Relaxed structures: Hg5ZnS2Te4

Superlattices of Hg5ZnS2Te4 and Hg5ZnSe2Te4 were built with (0001) interfaces. Each has n planes of S and then n of Se, and n was varied. Indices refer to the conventional cell of the ordered crystal (P3m1). Each stands free: its atoms and lattice relaxed, so the two kinds of layer share one in-plane lattice. The two pure crystals are given unstrained, in the same structure.

Hg5ZnS2Te4 (P3m1), relaxed in vdW-DF3-opt2 (Quantum ESPRESSO):
{"group": "P3m1", "cell": {"a": 4.452, "c": 21.885}, "sites": [["Hg", "1a", 0, 0, 0.5119], ["Hg", "1b", "1/3", "2/3", 0.1485], ["Hg", "1b", "1/3", "2/3", 0.661], ["Hg", "1c", "2/3", "1/3", 0.3309], ["Hg", "1c", "2/3", "1/3", 0.8436], ["S", "1a", 0, 0, 0.1157], ["S", "1a", 0, 0, 0.6282], ["Te", "1b", "1/3", "2/3", 0.2785], ["Te", "1b", "1/3", "2/3", 0.7909], ["Te", "1c", "2/3", "1/3", 0.4592], ["Te", "1c", "2/3", "1/3", 0.9721], ["Zn", "1a", 0, 0, 0.0095]]}

Hg5ZnSeSTe4 (P3m1), 1 + 1 superlattice, relaxed in PBEsol (VASP):
{"group": "P3m1", "cell": {"a": 4.439, "c": 21.75}, "sites": [["Hg", "1a", 0, 0, 0.5119], ["Hg", "1b", "1/3", "2/3", 0.1545], ["Hg", "1b", "1/3", "2/3", 0.6599], ["Hg", "1c", "2/3", "1/3", 0.3337], ["Hg", "1c", "2/3", "1/3", 0.8394], ["S", "1a", 0, 0, 0.6283], ["Se", "1a", 0, 0, 0.116], ["Te", "1b", "1/3", "2/3", 0.2836], ["Te", "1b", "1/3", "2/3", 0.7893], ["Te", "1c", "2/3", "1/3", 0.4617], ["Te", "1c", "2/3", "1/3", 0.9678], ["Zn", "1a", 0, 0, 0.0038]]}

Hg5ZnSeSTe4 (P3m1), 1 + 1 superlattice, relaxed in vdW-DF3-opt2 (Quantum ESPRESSO):
{"group": "P3m1", "cell": {"a": 4.484, "c": 22.019}, "sites": [["Hg", "1a", 0, 0, 0.5126], ["Hg", "1b", "1/3", "2/3", 0.1539], ["Hg", "1b", "1/3", "2/3", 0.6597], ["Hg", "1c", "2/3", "1/3", 0.3338], ["Hg", "1c", "2/3", "1/3", 0.8399], ["S", "1a", 0, 0, 0.6286], ["Se", "1a", 0, 0, 0.1155], ["Te", "1b", "1/3", "2/3", 0.283], ["Te", "1b", "1/3", "2/3", 0.7892], ["Te", "1c", "2/3", "1/3", 0.4616], ["Te", "1c", "2/3", "1/3", 0.9683], ["Zn", "1a", 0, 0, 0.004]]}

Hg5ZnSeSTe4 (P3m1), 2 + 2 superlattice, relaxed in r2SCAN (VASP):
{"group": "P3m1", "cell": {"a": 4.479, "c": 43.847}, "sites": [["Hg", "1a", 0, 0, 0.2543], ["Hg", "1a", 0, 0, 0.7543], ["Hg", "1b", "1/3", "2/3", 0.0757], ["Hg", "1b", "1/3", "2/3", 0.3346], ["Hg", "1b", "1/3", "2/3", 0.5759], ["Hg", "1b", "1/3", "2/3", 0.8286], ["Hg", "1c", "2/3", "1/3", 0.1653], ["Hg", "1c", "2/3", "1/3", 0.4243], ["Hg", "1c", "2/3", "1/3", 0.6654], ["Hg", "1c", "2/3", "1/3", 0.9182], ["S", "1a", 0, 0, 0.5597], ["S", "1a", 0, 0, 0.8125], ["Se", "1a", 0, 0, 0.0563], ["Se", "1a", 0, 0, 0.3149], ["Te", "1b", "1/3", "2/3", 0.1403], ["Te", "1b", "1/3", "2/3", 0.399], ["Te", "1b", "1/3", "2/3", 0.6405], ["Te", "1b", "1/3", "2/3", 0.8932], ["Te", "1c", "2/3", "1/3", 0.2294], ["Te", "1c", "2/3", "1/3", 0.4884], ["Te", "1c", "2/3", "1/3", 0.7294], ["Te", "1c", "2/3", "1/3", 0.9825], ["Zn", "1a", 0, 0, 0.0005], ["Zn", "1a", 0, 0, 0.5068]]}

Hg5ZnSeSTe4 (P3m1), 2 + 2 superlattice, relaxed in PBEsol (VASP):
{"group": "P3m1", "cell": {"a": 4.44, "c": 43.474}, "sites": [["Hg", "1a", 0, 0, 0.2544], ["Hg", "1a", 0, 0, 0.7546], ["Hg", "1b", "1/3", "2/3", 0.0757], ["Hg", "1b", "1/3", "2/3", 0.3345], ["Hg", "1b", "1/3", "2/3", 0.5755], ["Hg", "1b", "1/3", "2/3", 0.8284], ["Hg", "1c", "2/3", "1/3", 0.1654], ["Hg", "1c", "2/3", "1/3", 0.4242], ["Hg", "1c", "2/3", "1/3", 0.6654], ["Hg", "1c", "2/3", "1/3", 0.9182], ["S", "1a", 0, 0, 0.5598], ["S", "1a", 0, 0, 0.8128], ["Se", "1a", 0, 0, 0.0566], ["Se", "1a", 0, 0, 0.3151], ["Te", "1b", "1/3", "2/3", 0.1404], ["Te", "1b", "1/3", "2/3", 0.399], ["Te", "1b", "1/3", "2/3", 0.6404], ["Te", "1b", "1/3", "2/3", 0.8932], ["Te", "1c", "2/3", "1/3", 0.2294], ["Te", "1c", "2/3", "1/3", 0.4883], ["Te", "1c", "2/3", "1/3", 0.7294], ["Te", "1c", "2/3", "1/3", 0.9825], ["Zn", "1a", 0, 0, 0.0004], ["Zn", "1a", 0, 0, 0.5067]]}

Hg5ZnSeSTe4 (P3m1), 2 + 2 superlattice, relaxed in vdW-DF3-opt2 (Quantum ESPRESSO):
{"group": "P3m1", "cell": {"a": 4.485, "c": 44.016}, "sites": [["Hg", "1a", 0, 0, 0.2548], ["Hg", "1a", 0, 0, 0.7549], ["Hg", "1b", "1/3", "2/3", 0.0753], ["Hg", "1b", "1/3", "2/3", 0.3345], ["Hg", "1b", "1/3", "2/3", 0.5753], ["Hg", "1b", "1/3", "2/3", 0.8282], ["Hg", "1c", "2/3", "1/3", 0.1654], ["Hg", "1c", "2/3", "1/3", 0.4246], ["Hg", "1c", "2/3", "1/3", 0.6654], ["Hg", "1c", "2/3", "1/3", 0.9184], ["S", "1a", 0, 0, 0.5596], ["S", "1a", 0, 0, 0.8129], ["Se", "1a", 0, 0, 0.0563], ["Se", "1a", 0, 0, 0.3152], ["Te", "1b", "1/3", "2/3", 0.14], ["Te", "1b", "1/3", "2/3", 0.399], ["Te", "1b", "1/3", "2/3", 0.6401], ["Te", "1b", "1/3", "2/3", 0.8931], ["Te", "1c", "2/3", "1/3", 0.2294], ["Te", "1c", "2/3", "1/3", 0.4886], ["Te", "1c", "2/3", "1/3", 0.7294], ["Te", "1c", "2/3", "1/3", 0.9826], ["Zn", "1a", 0, 0, 0.0004], ["Zn", "1a", 0, 0, 0.5067]]}

Hg5ZnSe2Te4 (P3m1), relaxed in r2SCAN (VASP):
{"group": "P3m1", "cell": {"a": 4.506, "c": 22.079}, "sites": [["Hg", "1a", 0, 0, 0.5065], ["Hg", "1b", "1/3", "2/3", 0.1536], ["Hg", "1b", "1/3", "2/3", 0.6649], ["Hg", "1c", "2/3", "1/3", 0.3307], ["Hg", "1c", "2/3", "1/3", 0.8423], ["Se", "1a", 0, 0, 0.1163], ["Se", "1a", 0, 0, 0.6271], ["Te", "1b", "1/3", "2/3", 0.282], ["Te", "1b", "1/3", "2/3", 0.7932], ["Te", "1c", "2/3", "1/3", 0.4581], ["Te", "1c", "2/3", "1/3", 0.9701], ["Zn", "1a", 0, 0, 0.0054]]}

Hg5ZnSe2Te4 (P3m1), relaxed in PBEsol (VASP):
{"group": "P3m1", "cell": {"a": 4.469, "c": 21.885}, "sites": [["Hg", "1a", 0, 0, 0.5065], ["Hg", "1b", "1/3", "2/3", 0.1536], ["Hg", "1b", "1/3", "2/3", 0.6648], ["Hg", "1c", "2/3", "1/3", 0.3306], ["Hg", "1c", "2/3", "1/3", 0.8421], ["Se", "1a", 0, 0, 0.1166], ["Se", "1a", 0, 0, 0.6273], ["Te", "1b", "1/3", "2/3", 0.2822], ["Te", "1b", "1/3", "2/3", 0.7933], ["Te", "1c", "2/3", "1/3", 0.4582], ["Te", "1c", "2/3", "1/3", 0.97], ["Zn", "1a", 0, 0, 0.005]]}

Hg5ZnSe2Te4 (P3m1), relaxed in vdW-DF3-opt2 (Quantum ESPRESSO):
{"group": "P3m1", "cell": {"a": 4.515, "c": 22.155}, "sites": [["Hg", "1a", 0, 0, 0.5072], ["Hg", "1b", "1/3", "2/3", 0.153], ["Hg", "1b", "1/3", "2/3", 0.6646], ["Hg", "1c", "2/3", "1/3", 0.3307], ["Hg", "1c", "2/3", "1/3", 0.8427], ["Se", "1a", 0, 0, 0.1161], ["Se", "1a", 0, 0, 0.6275], ["Te", "1b", "1/3", "2/3", 0.2815], ["Te", "1b", "1/3", "2/3", 0.7932], ["Te", "1c", "2/3", "1/3", 0.458], ["Te", "1c", "2/3", "1/3", 0.9704], ["Zn", "1a", 0, 0, 0.0052]]}
